Magnetic moments of Sr2CoGeSi2 (Fmmm)

The starting structure is that of LiSr2Ge3 (Fmmm), with Li replaced by Co, and the Ge on one of its sites replaced by Si.

Method
VASP relaxed the atoms and the lattice in PBE, with PBE PAW potentials (Si, Co, Ge_d, Sr_sv), a 520 eV cutoff, Gaussian smearing of 0.1 eV and 5×5×5 k-points along the computed cell's own vectors. The spins are collinear and spin–orbit coupling is left out, so no moment has an orbital part. An atom's moment is the part within a sphere round it, so the atoms' moments needn't add up to the cell's. In a test, such moments on V to Ni lay typically 0.2 to 0.4 μB from measured ordered moments. In a test, a search of spin orders like the one below ended with antiparallel spins for three in four known antiferromagnets, and with parallel ones for seven in eight ferromagnets.

Computing times, on virtual CPUs of a shared server
Method | k-points | Work | Runs | Total CPU time
PBE (VASP) | 5×5×5 | 1 cell of 12 atoms, relaxed | 8 | 10 h
A total includes any relaxation, mostly from another method's geometry, and further runs for band edges, spin states, other properties or references, whose cells and meshes can differ.

The PBE formation energy is against the pure elements, each relaxed by the same method, and has no fitted corrections. In a test on known compounds, such values lay typically 0.05 eV per atom from measured enthalpies, and over 0.18 in one case of ten. It doesn't show whether the crystal is stable against other compounds.

Structure
The crystal is orthorhombic (Fmmm). Its 12-atom cell in POSCAR format:
Sr2CoGeSi2
1.0
0 4.7266 7.142
4.1212 0 7.142
4.1212 4.7266 0
Si Co Ge Sr
4 2 2 4
Direct
0.6468 0.1831 0.3532
0.8169 0.3532 0.1831
0.3532 0.8169 0.6468
0.1831 0.6468 0.8169
0.6647 0.6647 0.3353
0.3353 0.3353 0.6647
0.8271 0.8271 0.1729
0.1729 0.1729 0.8271
0.2462 0.7538 0.2462
0.7538 0.2462 0.7538
0.75 0.75 0.75
0.25 0.25 0.25

Spin moments in μB, in the same order of atoms:
PBE: −0.01 0.01 0.01 −0.01 0.82 −0.82 0.01 −0.01 0.00 0.00 0.00 0.00

Results
Property | Method and value
Net spin moment of the 12-atom cell | PBE gives 0.00 μB
Formation energy | PBE gives −0.417 eV/atom
Volume | PBE gives 23.19 Å³ per atom

In PBE the state given has antiparallel spins that cancel, and no gap or one of under 0.1 eV. Its spins started with sizes of 2.5 μB on Co. The crystal was first relaxed from a start with parallel spins, and two other patterns of signs were then tried at that geometry. The lower lay 24 meV per atom of Co below the first state, so it was relaxed in its turn and is the one given. The first had no atom with a moment of 0.1 μB or more, with a net moment of 0.00 μB for this cell. An order that wasn't tried may lie lower. The relaxation kept the symmetry of the atoms and their starting spins. Any distortions of under 0.02 Å were then averaged out.